Computed properties of Be2SnPbPAs3 (P1)

Be2SnPbPAs3 was built from Be2Sn2PAs3 (C2) by replacing 50% of the Sn by Pb in an ordered pattern.

How was it computed?
We optimised the atoms and lattice with plane-wave HSE06 in our DFT code. We then ran r2SCAN+D3(BJ) (VASP) on the result. For comparison we relaxed it with r2SCAN (our DFT code) and the machine-learned potential MACE-MPA-0.

Computing times, on virtual CPUs of a shared AMD EPYC server
Method | k-points | One run
HSE06 (our DFT code) | 8×8×8 | 6.1 min on 12 CPUs
HSE06 (VASP) | 3×3×3 | not given
r2SCAN (our DFT code) | 8×8×8 | 4 min on 2 CPUs
r2SCAN+D3(BJ) (VASP) | 8×8×8 | not given
HISS (our DFT code) | 4×4×4 | 89 s on 2 CPUs
MACE-MPA-0 | n/a | under 1 s on 1 CPU
One run is the wall time to compute the 8-atom cell from scratch, at fixed geometry with those k-points, plus any analysis of its bands, orbitals and charges, which differs between methods. Semilocal runs correct the energies, forces and stresses of HSE06 (VASP) for a coarse k-mesh, and a single run's time leaves them out.

Spin-orbit coupling is left out of the properties listed below, though the crystal holds Pb. The formation energy's elemental references include orthorhombic P.

Where are the atoms?
data_Be2SnPbPAs3
_symmetry_space_group_name_H-M 'P1'
_symmetry_Int_Tables_number 1
_cell_length_a 5.587
_cell_length_b 5.588
_cell_length_c 6.866
_cell_angle_alpha 66.01
_cell_angle_beta 66.17
_cell_angle_gamma 89.97
loop_
_atom_site_label
_atom_site_fract_x
_atom_site_fract_y
_atom_site_fract_z
Be1 0.38 0.1201 0.7583
Be2 0.6189 0.8779 0.2427
P1 0.4911 0.1865 0.0049
As1 0.0037 0.7982 0.0052
As2 0.6909 0.0022 0.4955
As3 0.3145 0.4884 0.4946
Pb1 0.8711 0.6116 0.7507
Sn1 0.1299 0.3624 0.248

What is known of its stability?
At 0 K, MACE-MPA-0 finds no imaginary vibration in a supercell of 64 atoms.

What does the calculation predict?
Band gap (eV): HSE06 gives 0.58, r2SCAN gives 0.19, r2SCAN+D3(BJ) gives 0.23
Formation energy (eV/atom): HSE06 gives −0.177, r2SCAN gives −0.188, MACE-MPA-0 gives −0.113
Volume per atom (Å³): HSE06 gives 21.96, r2SCAN gives 22.16, MACE-MPA-0 gives 22.43
Bulk modulus (GPa): MACE-MPA-0 gives 68

In HSE06 the gap is indirect; the valence edge is mainly As p.